Tetragonal AuPdCuSn from first principles

AuPdCuSn was modelled from PtPdCuSn (I-4m2) by replacing Pt by Au.

Structure relaxed by r2SCAN in a DFT program. Relaxed separately: PBEsol.

Computing times, on virtual CPUs of a shared AMD EPYC server
Method | k-points | One run
r2SCAN | 12×12×12 | 95 s on 1 CPU
PBEsol | 12×12×12 | 55 s on 1 CPU
r2SCAN+SOC | 12×12×12 | 3.3 min on 1 CPU
HSEsol | 10×10×10 | 55 s on 8 CPUs
One run is the wall time to compute the 4-atom cell from scratch, at fixed geometry with those k-points, plus any analysis of its bands, orbitals and charges, which differs between methods.

The plasma energy is the unscreened one, from the bands' slopes on the Fermi surface, which was sampled on a fine grid of its own, and not on the k-mesh. It is not the plasmon's energy, which is shifted by transitions between bands. Among metals that have been measured, Drude fits to optical data mostly come within 10% of such values for simple and noble metals. They are up to about 40% lower for transition metals and their compounds, and lower still for strongly correlated ones. The mean over directions is a root mean square. Spin-orbit coupling can matter with Au: in tests on metals with 5d elements, it lowered the plasma energy by 5% typically and 17% at most. The resistivity is only the part that phonons cause in a perfect, ordered crystal, by the Boltzmann equation with harmonic phonons and no thermal expansion. In tests, half of 74 compounds measured 1.1 to 2 times r2SCAN's value, or 1.2 to 2.1 times PBEsol's, in part from their defects. A quarter measured more, carbides often several times as much, and a few about a third less than was computed. Spin-orbit coupling is left out, and can matter with Au: in tests with Ta, W, Re, Ir and Pt, leaving it out put the resistivity 4 to 36% low. The mean over directions is the inverse of the mean conductivity, and is near a polycrystal's value.

The crystal is tetragonal (I-4m2). Its primitive cell in JSON:
{"lattice_angstrom": [[-2.0813, 2.0813, 3.7636], [2.0813, -2.0813, 3.7636], [2.0813, 2.0813, -3.7636]], "species": ["Cu", "Pd", "Sn", "Au"], "fractional": [[0.25, 0.75, 0.5], [0.0, 0.0, 0.0], [0.75, 0.25, 0.5], [0.5, 0.5, 0.0]]}

Method | Formation energy (eV/atom) | Volume per atom (Å³) | Resistivity from phonons at 300 K (mean over directions), in μΩ cm | Drude plasma energy (mean over directions), in eV
r2SCAN | −0.171 | 16.30 | n/a | 7.65
PBEsol | −0.216 | 15.95 | 17.4 | 7.18

It has no band gap in r2SCAN. It has none in HSEsol either.

At 0 K, r2SCAN finds an imaginary vibration in a supercell of 500 atoms, which may only come from too few k-points, though PBEsol finds no imaginary vibration in a supercell of 500 atoms.